Relaxed structures: Ga2TeS

Superlattices of Ga2TeS and Ga2SeS were built with (0001) interfaces. Each has n planes of Te and then n of Se, and n was varied. Each stands free: its atoms and lattice relaxed, so the two kinds of layer share one in-plane lattice. The two pure crystals are given unstrained, in the same structure.

Ga2TeS (P63mc), relaxed in r2SCAN+D3(BJ) (VASP):
{"group": "P6_3mc", "cell": {"a": 3.839, "c": 16.196}, "sites": [["Ga", "2b", "1/3", "2/3", 0.169], ["Ga", "2b", "1/3", "2/3", 0.3188], ["S", "2b", "1/3", "2/3", 0.6099], ["Te", "2b", "1/3", "2/3", 0.9023]]}

Ga2TeS (P63mc), relaxed in rev-vdW-DF2 (VASP):
{"group": "P6_3mc", "cell": {"a": 3.873, "c": 16.172}, "sites": [["Ga", "2b", "1/3", "2/3", 0.1682], ["Ga", "2b", "1/3", "2/3", 0.3196], ["S", "2b", "1/3", "2/3", 0.6077], ["Te", "2b", "1/3", "2/3", 0.9045]]}

Ga4TeSeS2 (P3m1), 1 + 1 superlattice, relaxed in r2SCAN+D3(BJ) (VASP):
{"group": "P3m1", "cell": {"a": 3.753, "c": 15.968}, "sites": [["Ga", "1b", "1/3", "2/3", 0.1629], ["Ga", "1b", "1/3", "2/3", 0.3146], ["Ga", "1c", "2/3", "1/3", 0.6762], ["Ga", "1c", "2/3", "1/3", 0.8287], ["S", "1b", "1/3", "2/3", 0.614], ["S", "1c", "2/3", "1/3", 0.1008], ["Se", "1b", "1/3", "2/3", 0.9006], ["Te", "1c", "2/3", "1/3", 0.4022]]}

Ga4TeSeS2 (P3m1), 1 + 1 superlattice, relaxed in rev-vdW-DF2 (VASP):
{"group": "P3m1", "cell": {"a": 3.785, "c": 15.99}, "sites": [["Ga", "1b", "1/3", "2/3", 0.1629], ["Ga", "1b", "1/3", "2/3", 0.3158], ["Ga", "1c", "2/3", "1/3", 0.6751], ["Ga", "1c", "2/3", "1/3", 0.8287], ["S", "1b", "1/3", "2/3", 0.6115], ["S", "1c", "2/3", "1/3", 0.0994], ["Se", "1b", "1/3", "2/3", 0.9021], ["Te", "1c", "2/3", "1/3", 0.4046]]}

Ga4TeSeS2 (P3m1), 2 + 2 superlattice, relaxed in r2SCAN+D3(BJ) (VASP):
{"group": "P3m1", "cell": {"a": 3.753, "c": 31.996}, "sites": [["Ga", "1b", "1/3", "2/3", 0.085], ["Ga", "1b", "1/3", "2/3", 0.1607], ["Ga", "1b", "1/3", "2/3", 0.5848], ["Ga", "1b", "1/3", "2/3", 0.6609], ["Ga", "1c", "2/3", "1/3", 0.3409], ["Ga", "1c", "2/3", "1/3", 0.417], ["Ga", "1c", "2/3", "1/3", 0.8288], ["Ga", "1c", "2/3", "1/3", 0.9045], ["S", "1b", "1/3", "2/3", 0.3099], ["S", "1b", "1/3", "2/3", 0.7977], ["S", "1c", "2/3", "1/3", 0.0539], ["S", "1c", "2/3", "1/3", 0.5538], ["Se", "1b", "1/3", "2/3", 0.453], ["Se", "1c", "2/3", "1/3", 0.6968], ["Te", "1b", "1/3", "2/3", 0.9481], ["Te", "1c", "2/3", "1/3", 0.2043]]}

Ga4TeSeS2 (P3m1), 2 + 2 superlattice, relaxed in rev-vdW-DF2 (VASP):
{"group": "P3m1", "cell": {"a": 3.784, "c": 31.977}, "sites": [["Ga", "1b", "1/3", "2/3", 0.0845], ["Ga", "1b", "1/3", "2/3", 0.161], ["Ga", "1b", "1/3", "2/3", 0.5845], ["Ga", "1b", "1/3", "2/3", 0.6613], ["Ga", "1c", "2/3", "1/3", 0.3406], ["Ga", "1c", "2/3", "1/3", 0.4174], ["Ga", "1c", "2/3", "1/3", 0.8284], ["Ga", "1c", "2/3", "1/3", 0.9048], ["S", "1b", "1/3", "2/3", 0.3088], ["S", "1b", "1/3", "2/3", 0.7966], ["S", "1c", "2/3", "1/3", 0.0527], ["S", "1c", "2/3", "1/3", 0.5528], ["Se", "1b", "1/3", "2/3", 0.4541], ["Se", "1c", "2/3", "1/3", 0.698], ["Te", "1b", "1/3", "2/3", 0.9492], ["Te", "1c", "2/3", "1/3", 0.2053]]}

Ga4TeSeS2 (P3m1), 2 + 2 superlattice, relaxed in HSE06+D3 (VASP):
{"group": "P3m1", "cell": {"a": 3.756, "c": 32.694}, "sites": [["Ga", "1b", "1/3", "2/3", 0.0854], ["Ga", "1b", "1/3", "2/3", 0.1601], ["Ga", "1b", "1/3", "2/3", 0.5853], ["Ga", "1b", "1/3", "2/3", 0.6604], ["Ga", "1c", "2/3", "1/3", 0.3415], ["Ga", "1c", "2/3", "1/3", 0.4166], ["Ga", "1c", "2/3", "1/3", 0.8293], ["Ga", "1c", "2/3", "1/3", 0.904], ["S", "1b", "1/3", "2/3", 0.3113], ["S", "1b", "1/3", "2/3", 0.799], ["S", "1c", "2/3", "1/3", 0.0551], ["S", "1c", "2/3", "1/3", 0.5551], ["Se", "1b", "1/3", "2/3", 0.4517], ["Se", "1c", "2/3", "1/3", 0.6955], ["Te", "1b", "1/3", "2/3", 0.9468], ["Te", "1c", "2/3", "1/3", 0.2029]]}

Ga4TeSeS2 (P3m1), 3 + 3 superlattice, relaxed in r2SCAN+D3(BJ) (VASP):
{"group": "P3m1", "cell": {"a": 3.755, "c": 47.955}, "sites": [["Ga", "1b", "1/3", "2/3", 0.0583], ["Ga", "1b", "1/3", "2/3", 0.1088], ["Ga", "1b", "1/3", "2/3", 0.3915], ["Ga", "1b", "1/3", "2/3", 0.4423], ["Ga", "1b", "1/3", "2/3", 0.7178], ["Ga", "1b", "1/3", "2/3", 0.7683], ["Ga", "1c", "2/3", "1/3", 0.2288], ["Ga", "1c", "2/3", "1/3", 0.2795], ["Ga", "1c", "2/3", "1/3", 0.5551], ["Ga", "1c", "2/3", "1/3", 0.6059], ["Ga", "1c", "2/3", "1/3", 0.8878], ["Ga", "1c", "2/3", "1/3", 0.9383], ["S", "1b", "1/3", "2/3", 0.2081], ["S", "1b", "1/3", "2/3", 0.5344], ["S", "1b", "1/3", "2/3", 0.8671], ["S", "1c", "2/3", "1/3", 0.0376], ["S", "1c", "2/3", "1/3", 0.3708], ["S", "1c", "2/3", "1/3", 0.6971], ["Se", "1b", "1/3", "2/3", 0.3035], ["Se", "1b", "1/3", "2/3", 0.6299], ["Se", "1c", "2/3", "1/3", 0.4663], ["Te", "1b", "1/3", "2/3", 0.9674], ["Te", "1c", "2/3", "1/3", 0.1379], ["Te", "1c", "2/3", "1/3", 0.7974]]}

Ga4TeSeS2 (P3m1), 3 + 3 superlattice, relaxed in rev-vdW-DF2 (VASP):
{"group": "P3m1", "cell": {"a": 3.787, "c": 47.934}, "sites": [["Ga", "1b", "1/3", "2/3", 0.0581], ["Ga", "1b", "1/3", "2/3", 0.109], ["Ga", "1b", "1/3", "2/3", 0.3913], ["Ga", "1b", "1/3", "2/3", 0.4426], ["Ga", "1b", "1/3", "2/3", 0.7175], ["Ga", "1b", "1/3", "2/3", 0.7685], ["Ga", "1c", "2/3", "1/3", 0.2283], ["Ga", "1c", "2/3", "1/3", 0.2796], ["Ga", "1c", "2/3", "1/3", 0.5546], ["Ga", "1c", "2/3", "1/3", 0.6059], ["Ga", "1c", "2/3", "1/3", 0.888], ["Ga", "1c", "2/3", "1/3", 0.9389], ["S", "1b", "1/3", "2/3", 0.2072], ["S", "1b", "1/3", "2/3", 0.5335], ["S", "1b", "1/3", "2/3", 0.8668], ["S", "1c", "2/3", "1/3", 0.0369], ["S", "1c", "2/3", "1/3", 0.3702], ["S", "1c", "2/3", "1/3", 0.6964], ["Se", "1b", "1/3", "2/3", 0.304], ["Se", "1b", "1/3", "2/3", 0.6304], ["Se", "1c", "2/3", "1/3", 0.4671], ["Te", "1b", "1/3", "2/3", 0.9685], ["Te", "1c", "2/3", "1/3", 0.1386], ["Te", "1c", "2/3", "1/3", 0.7981]]}

Ga4TeSeS2 (P3m1), 3 + 3 superlattice, relaxed in HSE06+D3 (VASP):
{"group": "P3m1", "cell": {"a": 3.755, "c": 48.95}, "sites": [["Ga", "1b", "1/3", "2/3", 0.0589], ["Ga", "1b", "1/3", "2/3", 0.1088], ["Ga", "1b", "1/3", "2/3", 0.3922], ["Ga", "1b", "1/3", "2/3", 0.4423], ["Ga", "1b", "1/3", "2/3", 0.7175], ["Ga", "1b", "1/3", "2/3", 0.7674], ["Ga", "1c", "2/3", "1/3", 0.2294], ["Ga", "1c", "2/3", "1/3", 0.2796], ["Ga", "1c", "2/3", "1/3", 0.5549], ["Ga", "1c", "2/3", "1/3", 0.605], ["Ga", "1c", "2/3", "1/3", 0.8883], ["Ga", "1c", "2/3", "1/3", 0.9382], ["S", "1b", "1/3", "2/3", 0.2092], ["S", "1b", "1/3", "2/3", 0.5347], ["S", "1b", "1/3", "2/3", 0.8681], ["S", "1c", "2/3", "1/3", 0.0387], ["S", "1c", "2/3", "1/3", 0.372], ["S", "1c", "2/3", "1/3", 0.6973], ["Se", "1b", "1/3", "2/3", 0.303], ["Se", "1b", "1/3", "2/3", 0.6285], ["Se", "1c", "2/3", "1/3", 0.4658], ["Te", "1b", "1/3", "2/3", 0.9668], ["Te", "1c", "2/3", "1/3", 0.1374], ["Te", "1c", "2/3", "1/3", 0.796]]}

Ga2SeS (P63mc), relaxed in r2SCAN+D3(BJ) (VASP):
{"group": "P6_3mc", "cell": {"a": 3.666, "c": 15.795}, "sites": [["Ga", "2b", "1/3", "2/3", 0.1705], ["Ga", "2b", "1/3", "2/3", 0.3244], ["S", "2b", "1/3", "2/3", 0.6051], ["Se", "2b", "1/3", "2/3", 0.8999]]}

Ga2SeS (P63mc), relaxed in rev-vdW-DF2 (VASP):
{"group": "P6_3mc", "cell": {"a": 3.697, "c": 15.82}, "sites": [["Ga", "2b", "1/3", "2/3", 0.1699], ["Ga", "2b", "1/3", "2/3", 0.3249], ["S", "2b", "1/3", "2/3", 0.6034], ["Se", "2b", "1/3", "2/3", 0.9018]]}

Ga2SeS (P63mc), relaxed in HSE06+D3 (VASP):
{"group": "P6_3mc", "cell": {"a": 3.672, "c": 16.135}, "sites": [["Ga", "2b", "1/3", "2/3", 0.1715], ["Ga", "2b", "1/3", "2/3", 0.3234], ["S", "2b", "1/3", "2/3", 0.6079], ["Se", "2b", "1/3", "2/3", 0.8972]]}
